Relaxed structures: Ba2SeTe

In Ba2SeTe, one Te atom in 7 was replaced by Cl, Sb or Bi. All runs used one cell of 28 atoms, in which the atoms and the lattice relaxed.

Ba2SeTe (R-3m), relaxed in r2SCAN:
{"group": "R-3m", "cell": {"a": 4.84, "c": 23.803}, "sites": [["Ba", "6c", 0, 0, 0.2451], ["Se", "3b", 0, 0, 0.5], ["Te", "3a", 0, 0, 0]]}

Ba2SeTe (R-3m), relaxed in r2SCAN+D3(BJ)-ATM:
{"group": "R-3m", "cell": {"a": 4.816, "c": 23.686}, "sites": [["Ba", "6c", 0, 0, 0.2451], ["Se", "3b", 0, 0, 0.5], ["Te", "3a", 0, 0, 0]]}

Cl substituting for Te in Ba2SeTe (R-3m), 1 in 7, relaxed in r2SCAN:
{"group": "R-3", "cell": {"a": 12.71, "c": 23.689}, "sites": [["Ba", "6c", 0, 0, 0.2461], ["Ba", "18f", 0.0468, 0.2374, 0.9112], ["Ba", "18f", 0.0491, 0.2386, 0.4216], ["Cl", "3a", 0, 0, 0], ["Se", "3b", 0, 0, 0.5], ["Se", "18f", 0.045, 0.2362, 0.1661], ["Te", "18f", 0.0508, 0.242, 0.6666]]}

Cl substituting for Te in Ba2SeTe (R-3m), 1 in 7, relaxed in PBEsol:
{"group": "R-3", "cell": {"a": 12.502, "c": 23.317}, "sites": [["Ba", "6c", 0, 0, 0.2461], ["Ba", "18f", 0.0466, 0.2369, 0.9113], ["Ba", "18f", 0.0492, 0.2385, 0.4217], ["Cl", "3a", 0, 0, 0], ["Se", "3b", 0, 0, 0.5], ["Se", "18f", 0.0445, 0.2363, 0.1664], ["Te", "18f", 0.0508, 0.2418, 0.6666]]}

Cl substituting for Te in Ba2SeTe (R-3m), 1 in 7, relaxed in r2SCAN+D3(BJ)-ATM:
{"group": "R-3", "cell": {"a": 12.646, "c": 23.574}, "sites": [["Ba", "6c", 0, 0, 0.2462], ["Ba", "18f", 0.0467, 0.237, 0.9112], ["Ba", "18f", 0.0492, 0.2386, 0.4217], ["Cl", "3a", 0, 0, 0], ["Se", "3b", 0, 0, 0.5], ["Se", "18f", 0.0448, 0.2362, 0.1662], ["Te", "18f", 0.0509, 0.242, 0.6666]]}

Cl substituting for Te in Ba2SeTe (R-3m), 1 in 7, relaxed in HSE06:
{"group": "R-3", "cell": {"a": 12.685, "c": 23.649}, "sites": [["Ba", "6c", 0, 0, 0.2463], ["Ba", "18f", 0.0472, 0.239, 0.911], ["Ba", "18f", 0.0487, 0.2379, 0.4215], ["Cl", "3a", 0, 0, 0], ["Se", "3b", 0, 0, 0.5], ["Se", "18f", 0.045, 0.2359, 0.1661], ["Te", "18f", 0.0508, 0.242, 0.6666]]}

Sb substituting for Te in Ba2SeTe (R-3m), 1 in 7, spin-polarized, relaxed in r2SCAN:
{"group": "R-3", "cell": {"a": 12.784, "c": 23.938}, "sites": [["Ba", "6c", 0, 0, 0.245], ["Ba", "18f", 0.0473, 0.8096, 0.4213], ["Ba", "18f", 0.0475, 0.8089, 0.9108], ["Sb", "3a", 0, 0, 0], ["Se", "3b", 0, 0, 0.5], ["Se", "18f", 0.048, 0.8089, 0.1671], ["Te", "18f", 0.0483, 0.8094, 0.6669]]}

Sb substituting for Te in Ba2SeTe (R-3m), 1 in 7, spin-polarized, relaxed in PBEsol:
{"group": "R-3", "cell": {"a": 12.577, "c": 23.549}, "sites": [["Ba", "6c", 0, 0, 0.2447], ["Ba", "18f", 0.0473, 0.2377, 0.4214], ["Ba", "18f", 0.0476, 0.2389, 0.9109], ["Sb", "3a", 0, 0, 0], ["Se", "3b", 0, 0, 0.5], ["Se", "18f", 0.0478, 0.239, 0.1669], ["Te", "18f", 0.0481, 0.2386, 0.6669]]}

Sb substituting for Te in Ba2SeTe (R-3m), 1 in 7, spin-polarized, relaxed in r2SCAN+D3(BJ)-ATM:
{"group": "R-3", "cell": {"a": 12.721, "c": 23.821}, "sites": [["Ba", "6c", 0, 0, 0.245], ["Ba", "18f", 0.0473, 0.2377, 0.4214], ["Ba", "18f", 0.0476, 0.2386, 0.9107], ["Sb", "3a", 0, 0, 0], ["Se", "3b", 0, 0, 0.5], ["Se", "18f", 0.0481, 0.2391, 0.1671], ["Te", "18f", 0.0483, 0.239, 0.6668]]}

Sb substituting for Te in Ba2SeTe (R-3m), 1 in 7, spin-polarized, relaxed in HSE06:
{"group": "R-3", "cell": {"a": 12.752, "c": 23.9}, "sites": [["Ba", "6c", 0, 0, 0.2452], ["Ba", "18f", 0.0473, 0.8096, 0.4212], ["Ba", "18f", 0.0475, 0.8088, 0.9106], ["Sb", "3a", 0, 0, 0], ["Se", "3b", 0, 0, 0.5], ["Se", "18f", 0.0481, 0.8091, 0.1671], ["Te", "18f", 0.0485, 0.8093, 0.6669]]}

Bi substituting for Te in Ba2SeTe (R-3m), 1 in 7, spin-polarized, relaxed in r2SCAN:
{"group": "R-3", "cell": {"a": 12.794, "c": 23.964}, "sites": [["Ba", "6c", 0, 0, 0.2449], ["Ba", "18f", 0.047, 0.8096, 0.4212], ["Ba", "18f", 0.0479, 0.8076, 0.9103], ["Bi", "3a", 0, 0, 0], ["Se", "3b", 0, 0, 0.5], ["Se", "18f", 0.0486, 0.8093, 0.167], ["Te", "18f", 0.0481, 0.8093, 0.6669]]}

Bi substituting for Te in Ba2SeTe (R-3m), 1 in 7, spin-polarized, relaxed in PBEsol:
{"group": "R-3", "cell": {"a": 12.589, "c": 23.57}, "sites": [["Ba", "6c", 0, 0, 0.2446], ["Ba", "18f", 0.0469, 0.8095, 0.4213], ["Ba", "18f", 0.0481, 0.8072, 0.9104], ["Bi", "3a", 0, 0, 0], ["Se", "3b", 0, 0, 0.5], ["Se", "18f", 0.0484, 0.8093, 0.1668], ["Te", "18f", 0.0478, 0.8094, 0.667]]}

Bi substituting for Te in Ba2SeTe (R-3m), 1 in 7, spin-polarized, relaxed in r2SCAN+D3(BJ)-ATM:
{"group": "R-3", "cell": {"a": 12.731, "c": 23.848}, "sites": [["Ba", "6c", 0, 0, 0.2449], ["Ba", "18f", 0.047, 0.8096, 0.4212], ["Ba", "18f", 0.0479, 0.8077, 0.9102], ["Bi", "3a", 0, 0, 0], ["Se", "3b", 0, 0, 0.5], ["Se", "18f", 0.0487, 0.8094, 0.167], ["Te", "18f", 0.0481, 0.8092, 0.6669]]}

Bi substituting for Te in Ba2SeTe (R-3m), 1 in 7, spin-polarized, relaxed in HSE06:
{"group": "R-3", "cell": {"a": 12.763, "c": 23.928}, "sites": [["Ba", "6c", 0, 0, 0.2451], ["Ba", "18f", 0.0469, 0.2373, 0.421], ["Ba", "18f", 0.0479, 0.2405, 0.9101], ["Bi", "3a", 0, 0, 0], ["Se", "3b", 0, 0, 0.5], ["Se", "18f", 0.0487, 0.2393, 0.167], ["Te", "18f", 0.0482, 0.2391, 0.6669]]}
